Relaxed structures: Ga2AsSb

In Ga2AsSb, every Ga atom was replaced by Al or In. Each began in the structure of Ga2AsSb, and the atoms and the lattice relaxed within its symmetry.

Ga2AsSb (P3m1), relaxed in PBEsol (our DFT code):
{"group": "P3m1", "cell": {"a": 4.17, "c": 20.395}, "sites": [["As", "1a", 0, 0, 0.1283], ["As", "1a", 0, 0, 0.6188], ["As", "1c", "2/3", "1/3", 0.4618], ["Ga", "1a", 0, 0, 0.0085], ["Ga", "1a", 0, 0, 0.4981], ["Ga", "1b", "1/3", "2/3", 0.1653], ["Ga", "1b", "1/3", "2/3", 0.6547], ["Ga", "1c", "2/3", "1/3", 0.342], ["Ga", "1c", "2/3", "1/3", 0.832], ["Sb", "1b", "1/3", "2/3", 0.2948], ["Sb", "1b", "1/3", "2/3", 0.7848], ["Sb", "1c", "2/3", "1/3", 0.9609]]}

Ga2AsSb (P3m1), relaxed in r2SCAN+D3(BJ)-ATM (our DFT code):
{"group": "P3m1", "cell": {"a": 4.162, "c": 20.381}, "sites": [["As", "1a", 0, 0, 0.1281], ["As", "1a", 0, 0, 0.6186], ["As", "1c", "2/3", "1/3", 0.4614], ["Ga", "1a", 0, 0, 0.0084], ["Ga", "1a", 0, 0, 0.4982], ["Ga", "1b", "1/3", "2/3", 0.165], ["Ga", "1b", "1/3", "2/3", 0.6555], ["Ga", "1c", "2/3", "1/3", 0.3416], ["Ga", "1c", "2/3", "1/3", 0.8323], ["Sb", "1b", "1/3", "2/3", 0.2946], ["Sb", "1b", "1/3", "2/3", 0.7853], ["Sb", "1c", "2/3", "1/3", 0.9611]]}

Ga2AsSb (P3m1), relaxed in WC (SIESTA):
{"group": "P3m1", "cell": {"a": 4.202, "c": 20.551}, "sites": [["As", "1a", 0, 0, 0.1283], ["As", "1a", 0, 0, 0.6189], ["As", "1c", "2/3", "1/3", 0.4618], ["Ga", "1a", 0, 0, 0.0083], ["Ga", "1a", 0, 0, 0.4981], ["Ga", "1b", "1/3", "2/3", 0.1653], ["Ga", "1b", "1/3", "2/3", 0.655], ["Ga", "1c", "2/3", "1/3", 0.3417], ["Ga", "1c", "2/3", "1/3", 0.832], ["Sb", "1b", "1/3", "2/3", 0.2947], ["Sb", "1b", "1/3", "2/3", 0.7849], ["Sb", "1c", "2/3", "1/3", 0.9609]]}

Al2AsSb (P3m1), relaxed in r2SCAN+D3(BJ)-ATM (our DFT code):
{"group": "P3m1", "cell": {"a": 4.175, "c": 20.495}, "sites": [["Al", "1a", 0, 0, 0.0091], ["Al", "1a", 0, 0, 0.4984], ["Al", "1b", "1/3", "2/3", 0.165], ["Al", "1b", "1/3", "2/3", 0.6545], ["Al", "1c", "2/3", "1/3", 0.3425], ["Al", "1c", "2/3", "1/3", 0.8318], ["As", "1a", 0, 0, 0.1289], ["As", "1a", 0, 0, 0.6183], ["As", "1c", "2/3", "1/3", 0.4623], ["Sb", "1b", "1/3", "2/3", 0.2944], ["Sb", "1b", "1/3", "2/3", 0.784], ["Sb", "1c", "2/3", "1/3", 0.961]]}

Al2AsSb (P3m1), relaxed in WC (SIESTA):
{"group": "P3m1", "cell": {"a": 4.209, "c": 20.646}, "sites": [["Al", "1a", 0, 0, 0.0088], ["Al", "1a", 0, 0, 0.4983], ["Al", "1b", "1/3", "2/3", 0.165], ["Al", "1b", "1/3", "2/3", 0.6547], ["Al", "1c", "2/3", "1/3", 0.3422], ["Al", "1c", "2/3", "1/3", 0.8319], ["As", "1a", 0, 0, 0.1289], ["As", "1a", 0, 0, 0.6185], ["As", "1c", "2/3", "1/3", 0.4623], ["Sb", "1b", "1/3", "2/3", 0.2943], ["Sb", "1b", "1/3", "2/3", 0.7841], ["Sb", "1c", "2/3", "1/3", 0.9609]]}

In2AsSb (P3m1), relaxed in PBEsol (our DFT code):
{"group": "P3m1", "cell": {"a": 4.46, "c": 21.853}, "sites": [["As", "1a", 0, 0, 0.1286], ["As", "1a", 0, 0, 0.6192], ["As", "1c", "2/3", "1/3", 0.462], ["In", "1a", 0, 0, 0.0082], ["In", "1a", 0, 0, 0.4981], ["In", "1b", "1/3", "2/3", 0.1652], ["In", "1b", "1/3", "2/3", 0.6553], ["In", "1c", "2/3", "1/3", 0.3416], ["In", "1c", "2/3", "1/3", 0.8322], ["Sb", "1b", "1/3", "2/3", 0.2942], ["Sb", "1b", "1/3", "2/3", 0.7847], ["Sb", "1c", "2/3", "1/3", 0.9605]]}

Al2AsSb (P3m1), held on the lattice of Ga2AsSb, relaxed in PBEsol (our DFT code):
{"group": "P3m1", "cell": {"a": 4.17, "c": 20.395}, "sites": [["Al", "1a", 0, 0, 0.009], ["Al", "1a", 0, 0, 0.4982], ["Al", "1b", "1/3", "2/3", 0.1648], ["Al", "1b", "1/3", "2/3", 0.6543], ["Al", "1c", "2/3", "1/3", 0.3424], ["Al", "1c", "2/3", "1/3", 0.8317], ["As", "1a", 0, 0, 0.1292], ["As", "1a", 0, 0, 0.6185], ["As", "1c", "2/3", "1/3", 0.4626], ["Sb", "1b", "1/3", "2/3", 0.2944], ["Sb", "1b", "1/3", "2/3", 0.7839], ["Sb", "1c", "2/3", "1/3", 0.961]]}
